Relaxed structures: TiSi2

In TiSi2, one Ti atom in 12 was replaced by Hf or W. All runs used one cell of 36 atoms, in which the atoms and the lattice relaxed.

Hf substituting for Ti in TiSi2 (Fddd), 1 in 12, relaxed in PBE (VASP):
{"group": "C222", "cell": {"a": 8.603, "b": 14.474, "c": 8.292}, "sites": [["Hf", "2d", 0, 0, 0.5], ["Si", "4i", 0, 0, 0.1579], ["Si", "4j", 0, 0.5, 0.337], ["Si", "4k", 0.25, 0.25, 0.5858], ["Si", "4k", 0.25, 0.25, 0.9117], ["Si", "8l", 0.0004, 0.1692, 0.6653], ["Si", "8l", 0.0008, 0.3339, 0.8374], ["Si", "8l", 0.2449, 0.4146, 0.4096], ["Si", "8l", 0.2497, 0.0835, 0.0859], ["Ti", "2b", 0, 0.5, 0], ["Ti", "4g", 0, 0.1671, 0], ["Ti", "4h", 0, 0.3331, 0.5], ["Ti", "4k", 0.25, 0.25, 0.2478], ["Ti", "8l", 0.2496, 0.0832, 0.7495]]}

W substituting for Ti in TiSi2 (Fddd), 1 in 12, relaxed in PBE (VASP):
{"group": "C222", "cell": {"a": 8.553, "b": 14.377, "c": 8.248}, "sites": [["Si", "4i", 0, 0, 0.165], ["Si", "4j", 0, 0.5, 0.337], ["Si", "4k", 0.25, 0.25, 0.5865], ["Si", "4k", 0.25, 0.25, 0.914], ["Si", "8l", 0.0003, "1/3", 0.1617], ["Si", "8l", 0.0006, 0.1676, 0.6639], ["Si", "8l", 0.2492, 0.4168, 0.0875], ["Si", "8l", 0.2496, 0.0845, 0.4089], ["Ti", "2b", 0, 0.5, 0], ["Ti", "4g", 0, 0.1662, 0], ["Ti", "4h", 0, 0.3333, 0.5], ["Ti", "4k", 0.25, 0.25, 0.2508], ["Ti", "8l", 0.25, 0.0832, 0.7501], ["W", "2d", 0, 0, 0.5]]}
